Crystal record: LiMnRuO4 (Imma)

The starting structure is that of LiMnRhO4 (Imma), with Rh replaced by Ru.

VASP relaxed the atoms and the lattice in PBE+U, with PBE PAW potentials (Li_sv, O, Mn_pv, Ru_pv), a 520 eV cutoff, Gaussian smearing of 0.05 eV, U = 3.9 eV on Mn d and 5×5×5 k-points along the computed cell's own vectors. r2SCAN was run once at that geometry, with no U, from the same starting spins. The spins are collinear and spin–orbit coupling is left out, so no moment has an orbital part. An atom's moment is the part within a sphere round it, so the atoms' moments needn't add up to the cell's. In a test, such moments on V to Ni lay typically 0.2 to 0.4 μB from measured ordered moments. In a test, a search of spin orders like the one below ended with antiparallel spins for three in four known antiferromagnets, and with parallel ones for seven in eight ferromagnets.

Computing times, on virtual CPUs of a shared server
Method | k-points | Work | Runs | Total CPU time
PBE+U (VASP) | 5×5×5 | 1 cell of 14 atoms, relaxed | 13 | 1.7 h
r2SCAN (VASP) | 5×5×5 | 1 cell of 14 atoms, fixed geometry | 1 | 20 min
A total includes any relaxation, mostly from another method's geometry, and further runs for band edges, spin states, other properties or references, whose cells and meshes can differ.

A machine-learned potential finds that the relaxed structure, once disturbed, distorts and gains about 24 meV per atom or more. In a metal, r2SCAN tends to overstate moments. The PBE+U formation energy is against the pure elements, each relaxed by the same method but with no U on Mn. It includes the fitted corrections of Wang et al. (2021) that the Materials Project uses: −0.687 eV for each O and −1.668 eV for each Mn. In a test on known compounds, such values lay typically 0.05 eV per atom from measured enthalpies, and over 0.18 in one case of ten. It doesn't show whether the crystal is stable against other compounds.

Property | Method and value
Net spin moment of the 14-atom cell | PBE+U gives 4.04 μB, r2SCAN gives 3.99 μB
Formation energy | PBE+U gives −1.852 eV/atom
Volume | PBE+U gives 11.17 Å³ per atom

In PBE+U the state given has antiparallel spins that don't cancel, and no gap or one of under 0.1 eV. Its spins started with sizes of 5 μB on Mn and 2 μB on Ru. The crystal was first relaxed from a start with parallel spins, and two other patterns of signs were then tried at that geometry. The lower lay 42 meV per atom of Mn or Ru below the first state, so it was relaxed in its turn and is the one given. The first had parallel spins, with a net moment of 11.98 μB for this cell. An order that wasn't tried may lie lower. The relaxation kept the symmetry of the atoms and their starting spins. Any distortions of under 0.02 Å were then averaged out.

The crystal is orthorhombic, Imma (No. 74), with a = 5.895 Å, b = 5.949 Å, c = 8.920 Å. These and the sites are of the conventional cell, and the computed one has 14 atoms.

Element | Site | Position | Spin moment in PBE+U (μB) | Spin moment in r2SCAN (μB)
Li | 4e | 0, 1/4, 0.6116 | 0.00 | 0.00
O | 8i | 0.2244, 1/4, 0.0228 | −0.11 | −0.06
O | 8h | 0, 0.0209, 0.2514 | −0.13 | −0.12
Mn | 4a | 0, 0, 0 | 4.03 | 3.86
Ru | 4c | 1/4, 1/4, 1/4 | −1.52 | −1.52